VTaSiGe (Pmmm)

VTaSiGe was modelled from TiTaSiGe (Pmm2; itself made from TiSi by substitution) by replacing Ti by V.

Method
VASP relaxed the cell in PBE, with PBE PAW potentials (Si, V_sv, Ge_d, Ta_pv), a 500 eV cutoff, Gaussian smearing of 0.1 eV. A copy was also relaxed with the machine-learned potential PET-OMAD-S.

Computing times, on virtual CPUs of a shared server
Method | k-points | One run
PBE (VASP) | 11×5×9 | 3.1 min on 2 CPUs
PET-OMAD-S | n/a | under 1 s on 1 CPU
One run is the wall time to compute the 8-atom cell from scratch, at fixed geometry with those k-points, plus any analysis of its bands, orbitals and charges, which differs between methods.

A machine-learned potential finds that this structure, once disturbed, distorts and gains at least 58 meV per atom. The density of states is a broadened average over interpolated bands, and can be 20% or more from the value at the Fermi level itself.

Structure
Orthorhombic, Pmmm (No. 47), with a = 3.413 Å, b = 4.600 Å, c = 7.719 Å
Si 2q (0, 0, 0.259)
V 1d (1/2, 0, 1/2), 1e (0, 1/2, 0)
Ge 2t (1/2, 1/2, 0.241)
Ta 1g (0, 1/2, 1/2), 1b (1/2, 0, 0)

Stability
At 0 K, PET-OMAD-S finds it unstable, with imaginary vibration at the zone centre (down to 107i cm⁻¹).

Properties
Formation energy (eV/atom): PBE gives −0.145, PET-OMAD-S gives −0.225
Volume per atom (Å³): PBE gives 15.15, PET-OMAD-S gives 14.67
Density of states at E_F (states/eV per atom): PBE gives 0.61

It has no band gap in PBE, and the states at the Fermi level are mainly V d and Ta d.